Monoclinic LaZnGa3 from first principles

The starting structure is a calculated one from the Alexandria database (agm003719706).

The geometry is from PBEsol (our DFT code, 420 eV cutoff) under symmetry constraints. Single-point runs followed with the hybrid HISS (our DFT code). Values from the machine-learned potential PET-OMat-S and r2SCAN (our DFT code) follow a separate relaxation.

Computing times, on virtual CPUs of a shared AMD EPYC server
Method | k-points | One run
PBEsol (our DFT code) | 5×5×5 | 35 s on 1 CPU
r2SCAN (our DFT code) | 5×5×5 | 30 s on 1 CPU
HSE06 (our DFT code) | 5×5×5 | 57 s on 4 CPUs
HISS (our DFT code) | 5×5×5 | 60 s on 4 CPUs
PET-OMat-S | n/a | under 1 s on 1 CPU
One run is the wall time to compute the 10-atom cell from scratch, at fixed geometry with those k-points, plus any analysis of its bands, orbitals and charges, which differs between methods.

HISS tends to make a metal's bands too wide and its moments too large, so a GGA is often nearer to measurement. HISS is a doubly range-separated hybrid on PBE, with exact exchange only at middle range. The density of states is a broadened average over interpolated bands, and can be 20% or more from the value at the Fermi level itself.

The crystal is monoclinic (P21/m). Its primitive cell in extended XYZ format, in Å:
10
Lattice="5.6668 0 -0.0015 0 5.9591 0 -0.108 0 5.6943" pbc="T T T"
Zn 3.531 4.469 5.44
Zn 2.028 1.49 0.253
Ga 5.272 4.469 3.705
Ga 0.287 1.49 1.988
Ga 1.864 2.993 3.793
Ga 3.695 2.966 1.899
Ga 3.695 0.014 1.899
Ga 1.864 5.945 3.793
La 0.885 4.469 0.968
La 4.674 1.49 4.725

At 0 K, PBEsol finds no imaginary vibration at the zone centre.

Formation energy (eV/atom): PBEsol gives −0.468, PET-OMat-S gives −0.435, r2SCAN gives −0.474
Volume per atom (Å³): PBEsol gives 19.23, PET-OMat-S gives 20.42, r2SCAN gives 19.84
Bulk modulus (GPa): PBEsol gives 75, PET-OMat-S gives 61, r2SCAN gives 71
Density of states at E_F (states/eV per atom): PBEsol gives 0.33, r2SCAN gives 0.31, HISS gives 0.25
Shear modulus (GPa): PBEsol gives 46, PET-OMat-S gives 29, r2SCAN gives 41
Debye temperature from elasticity (K): PBEsol gives 311, PET-OMat-S gives 253, r2SCAN gives 298

It has no band gap in PBEsol, and the states at the Fermi level are mainly Ga p and La d. It has none in HSE06 or HISS either. PBEsol in the program GPAW has no result, as it didn't converge within the allowed steps.